Relaxed structures: Ti8N5

One point defect at a time was put into Ti8N5: N vacancy (site 3 of 4); Ti vacancy (site 3 of 4); C interstitial. The perfect cell has 26 atoms. Its lattice was held, and the atoms relaxed.

Ti8N5 (P-4m2), relaxed in r2SCAN (VASP):
{"group": "P-4m2", "cell": {"a": 4.187, "c": 8.595}, "sites": [["N", "1a", 0, 0, 0], ["N", "1b", 0.5, 0.5, 0], ["N", "1d", 0, 0, 0.5], ["N", "2g", 0, 0.5, 0.7511], ["Ti", "2e", 0, 0, 0.2561], ["Ti", "2f", 0.5, 0.5, 0.2411], ["Ti", "2g", 0, 0.5, 0.5145], ["Ti", "2g", 0, 0.5, 0.9845]]}

Ti8N5 (P-4m2), relaxed in PBEsol (VASP):
{"group": "P-4m2", "cell": {"a": 4.158, "c": 8.516}, "sites": [["N", "1a", 0, 0, 0], ["N", "1b", 0.5, 0.5, 0], ["N", "1d", 0, 0, 0.5], ["N", "2g", 0, 0.5, 0.7504], ["Ti", "2e", 0, 0, 0.2554], ["Ti", "2f", 0.5, 0.5, 0.2403], ["Ti", "2g", 0, 0.5, 0.5149], ["Ti", "2g", 0, 0.5, 0.984]]}

A neutral N vacancy (site 3 of 4) in Ti8N5 (P-4m2), 26-atom cell, relaxed in r2SCAN (VASP):
25
Lattice="-4.1871 4.1871 0 -4.1871 -4.1871 0 4.1871 0 8.595" pbc="T T T"
Ti -4.187 -2.094 0.118
Ti -4.187 2.094 0.118
N -4.187 -2.094 2.143
Ti -2.094 -2.094 2.069
N -4.187 2.094 2.143
Ti -2.094 2.094 2.069
Ti -4.174 0 2.209
Ti -0.013 0 2.209
Ti -4.187 -2.094 4.211
Ti -4.187 2.094 4.211
N -4.193 0 4.307
N 0.006 0 4.307
Ti -2.094 0 4.404
Ti 2.094 0 4.437
Ti -4.172 0 6.398
Ti -0.015 0 6.398
Ti -2.094 -2.086 6.496
N -2.094 0 6.462
Ti -2.094 2.086 6.496
Ti -2.094 0 8.465
N -2.094 -2.087 8.568
N -4.19 0 8.553
N 0.003 0 8.553
Ti 2.094 0 8.563
N -2.094 2.087 8.568

A neutral N vacancy (site 3 of 4) in Ti8N5 (P-4m2), 26-atom cell, relaxed in PBEsol (VASP):
25
Lattice="-4.1577 4.1577 0 -4.1577 -4.1577 0 4.1577 0 8.5163" pbc="T T T"
Ti -4.158 -2.079 0.123
Ti -4.158 2.079 0.123
Ti -2.079 -2.083 2.043
Ti -2.079 2.083 2.043
N -4.158 -2.079 2.129
N -4.158 2.079 2.129
Ti -4.147 0 2.183
Ti -0.011 0 2.183
Ti -4.158 -2.079 4.164
Ti -4.158 2.079 4.164
N -4.167 0 4.272
N 0.009 0 4.272
Ti -2.079 0 4.366
Ti 2.079 0 4.388
Ti -4.134 0 6.345
Ti -0.024 0 6.345
Ti -2.079 -2.071 6.442
N -2.079 0 6.395
Ti -2.079 2.071 6.442
Ti -2.079 0 8.384
N -2.079 -2.074 8.49
N -4.162 0 8.477
N 0.005 0 8.477
Ti 2.079 0 8.486
N -2.079 2.074 8.49

A neutral Ti vacancy (site 3 of 4) in Ti8N5 (P-4m2), 26-atom cell, relaxed in r2SCAN (VASP):
25
Lattice="-4.1871 4.1871 0 -4.1871 -4.1871 0 4.1871 0 8.595" pbc="T T T"
Ti -4.187 2.094 0.15
Ti -2.159 -2.094 2.008
Ti -2.028 2.094 2.008
N -4.187 2.094 2.12
N -4.187 -2.094 2.18
Ti -4.187 -0.032 2.159
Ti 0 0.032 2.159
Ti -4.187 -2.094 4.217
Ti -4.187 2.094 4.179
N -4.187 -0.009 4.295
N 0 0.009 4.295
Ti -2.094 0 4.43
Ti 2.094 0 4.43
Ti -4.187 -0.011 6.446
Ti 0 0.011 6.446
N -2.094 0 6.475
N 2.094 0 6.475
Ti -2.056 -2.094 6.579
Ti -2.131 2.094 6.579
Ti -2.094 0 8.487
Ti 2.094 0 8.487
N 0 0.07 8.536
N 0 4.117 8.536
N -2.064 2.094 8.555
N 2.064 2.094 8.555

A neutral Ti vacancy (site 3 of 4) in Ti8N5 (P-4m2), 26-atom cell, relaxed in PBEsol (VASP):
25
Lattice="-4.1577 4.1577 0 -4.1577 -4.1577 0 4.1577 0 8.5163" pbc="T T T"
Ti -4.158 2.079 0.145
Ti -2.137 -2.079 1.987
Ti -2.02 2.079 1.987
N -4.158 -2.079 2.149
Ti -4.158 -0.03 2.135
Ti 0 0.03 2.135
N -4.158 2.079 2.107
Ti -4.158 2.079 4.134
Ti -4.158 -2.079 4.168
N -4.158 -0.009 4.255
N 0 0.009 4.255
Ti -2.079 0 4.392
Ti 2.079 0 4.392
Ti -4.158 -0.006 6.392
N -2.079 0 6.409
Ti 0 0.006 6.392
N 2.079 0 6.409
Ti -2.045 -2.079 6.525
Ti -2.113 2.079 6.525
Ti -2.079 0 8.406
Ti 2.079 0 8.406
N 0 0.056 8.467
N -2.063 2.079 8.483
N 2.063 2.079 8.483
N 0 4.101 8.467

A neutral C interstitial in Ti8N5 (P-4m2), 26-atom cell, relaxed in r2SCAN (VASP):
27
Lattice="-4.1871 4.1871 0 -4.1871 -4.1871 0 4.1871 0 8.595" pbc="T T T"
N -4.185 -0.077 0.086
N -6.281 2.017 0.089
N -2.094 2.013 0.077
N -4.189 4.11 0.086
Ti -4.179 -2.171 0.214
Ti -4.196 2.016 0.214
N -4.174 -2.169 2.229
Ti -2.094 -2.166 2.151
Ti -4.194 -0.076 2.249
Ti 0.007 -0.076 2.249
N -4.2 2.018 2.229
Ti -2.094 2.015 2.19
Ti -4.135 2.017 4.246
Ti -0.052 2.017 4.246
N -4.189 -0.077 4.37
N 0.002 -0.077 4.37
N -2.094 2.018 4.37
Ti -2.094 -0.028 4.491
Ti -2.094 4.067 4.5
Ti -4.189 -0.078 6.503
C -2.094 -0.096 6.522
Ti 0.002 -0.078 6.503
N 2.094 -0.068 6.529
Ti -2.094 -2.183 6.611
Ti -2.094 2.019 6.563
Ti -2.094 -0.085 8.552
Ti 2.094 -0.072 8.555

A neutral C interstitial in Ti8N5 (P-4m2), 26-atom cell, relaxed in PBEsol (VASP):
27
Lattice="-4.1577 4.1577 0 -4.1577 -4.1577 0 4.1577 0 8.5163" pbc="T T T"
N -4.157 -0.076 0.083
N -6.237 2.003 0.087
N -2.079 2 0.074
N -4.159 4.081 0.083
Ti -4.151 -2.156 0.216
Ti -4.165 2.002 0.216
Ti -2.079 -2.151 2.127
N -4.145 -2.155 2.211
Ti -4.164 -0.076 2.225
Ti 0.006 -0.076 2.225
N -4.17 2.003 2.211
Ti -2.079 2.001 2.168
Ti -4.1 2.002 4.204
Ti -0.057 2.002 4.204
N -4.159 -0.076 4.332
N 0.002 -0.076 4.332
N -2.079 2.003 4.333
Ti -2.079 -0.023 4.449
Ti -2.079 4.03 4.463
Ti -4.162 -0.077 6.447
Ti 0.004 -0.077 6.447
C -2.079 -0.093 6.461
N 2.079 -0.067 6.466
Ti -2.079 2.007 6.506
Ti -2.079 -2.168 6.554
Ti -2.079 -0.083 8.477
Ti 2.079 -0.072 8.472
